MnPbSeTe (P4mm)

This crystal was derived from SnGeSeTe (Pmc21; itself made from GeSe by substitution) by replacing Ge by Pb, then replacing Sn by Mn.

Structure relaxed by rVV10 in our DFT code. Also run on that structure: TM (VASP). Relaxed separately: r2SCAN+rVV10 (our DFT code).

Computing times, on virtual CPUs of a shared AMD EPYC server
Method | k-points | One run
rVV10 (our DFT code) | 8×8×3 | 1.9 min on 2 CPUs
r2SCAN+rVV10 (our DFT code) | 8×8×3 | 76 s on 2 CPUs
TM (VASP) | 8×8×3 | not given
HSE06 (our DFT code) | 8×8×3 | 1.8 min on 16 CPUs
HISS (our DFT code) | 4×4×2 | 3.1 min on 2 CPUs
One run is the wall time to compute the 8-atom cell from scratch, at fixed geometry with those k-points, plus any analysis of its bands, orbitals and charges, which differs between methods.

An atom moved by 0.9 Å as the cell relaxed, so its bonds may not be those that it was built with. A machine-learned potential finds that this structure, once disturbed, distorts and gains at least 20 meV per atom. The formation energy's elemental references include antiferromagnetic fcc Mn. TM is Tao and Mo's meta-GGA, which comes from an expansion of the density matrix. Bulk MnPbSeTe was computed with parallel spins. At its relaxed geometry under rVV10, the lower of two antiparallel starts ends about 20 meV per magnetic atom lower, so the moment, gap and stability given are not the ground state's. The geometry comes from the rVV10 functional, which tends to make lattice constants too large, by up to about 3%.

The crystal is tetragonal, P4mm (No. 99), with a = 4.237 Å, c = 6.587 Å. Its sites are Pb 1a (0, 0, 0.247); Se 1b (1/2, 1/2, 0.302); Mn 1b (1/2, 1/2, 0.688); Te 1a (0, 0, 0.763).

Property | Method and value
Formation energy (eV/atom) | rVV10 gives −0.203, r2SCAN+rVV10 gives −0.554
Spin moment per atom (μB) | rVV10 gives 1.25, r2SCAN+rVV10 gives 1.25, TM gives 1.25
Volume per atom (Å³) | rVV10 gives 29.55, r2SCAN+rVV10 gives 28.29
Bulk modulus (GPa) | r2SCAN+rVV10 gives 45

It has no band gap in rVV10, and the states at the Fermi level are mainly Mn d and Te p.

At 0 K, rVV10 finds no imaginary vibration at the zone centre.